Computed properties of Tl2PCl5 (I4mm)

Tl2PCl5 was derived from Cs2PCl5 (I4mm) by replacing Cs by Tl.

How was it computed?
We optimised the atoms and lattice with plane-wave HSE06 in our DFT code, keeping the symmetry. For comparison we relaxed it with r2SCAN (our DFT code) and the machine-learned potential SevenNet-l3i5.

Computing times, on virtual CPUs of a shared AMD EPYC server
Method | k-points | One run
HSE06 (our DFT code) | 5×5×5 | 60 s on 4 CPUs
r2SCAN (our DFT code) | 5×5×5 | 47 s on 1 CPU
LAK (VASP) | 5×5×5 | not given
r2SCAN0 (VASP) | 3×3×3 | not given
SevenNet-l3i5 | n/a | under 1 s on 1 CPU
One run is the wall time to compute the 8-atom cell from scratch, at fixed geometry with those k-points, plus any analysis of its bands, orbitals and charges, which differs between methods. Semilocal runs correct the energies, forces and stresses of r2SCAN0 (VASP) for a coarse k-mesh, and a single run's time leaves them out.

A machine-learned potential finds that this structure, once disturbed, distorts and gains at least 23 meV per atom. Spin-orbit coupling is left out of the properties listed below, though the crystal holds Tl. The formation energy's elemental references include orthorhombic P.

Where are the atoms?
The crystal is tetragonal (I4mm). Its primitive cell in POSCAR format:
Tl2PCl5
1.0
-3.7234 3.7234 4.366
3.7234 -3.7234 4.366
3.7234 3.7234 -4.366
P Cl Tl
1 5 2
Direct
0.7519 0.7519 0
0.9878 0.9878 0
0.9759 0.5182 0
0.9759 0.9759 0.4577
0.5182 0.9759 0
0.5182 0.5182 0.5423
0.5059 0.0059 0.5
0.0059 0.5059 0.5

What is known of its stability?
At 0 K, HSE06 finds no imaginary vibration at the zone centre, though SevenNet-l3i5 finds it unstable, with imaginary vibration in a supercell of 64 atoms (down to 42i cm⁻¹).

What does the calculation predict?
Property | Method and value
Band gap (eV) | HSE06 gives 3.75, r2SCAN gives 3.17
Formation energy (eV/atom) | HSE06 gives −0.823, r2SCAN gives −0.934, SevenNet-l3i5 gives −0.817
Volume per atom (Å³) | HSE06 gives 30.26, r2SCAN gives 28.82, SevenNet-l3i5 gives 30.42
Bulk modulus (GPa) | SevenNet-l3i5 gives 8

In HSE06 the gap is indirect. Local-orbital LDA in the program CP2K disagrees on the volume per atom, giving 25.66 Å³. r2SCAN0 typically makes a semiconductor's gap 0.7 eV too wide. The hybrid r2SCAN0 in the program VASP disagrees on the band gap, giving 4.77 eV.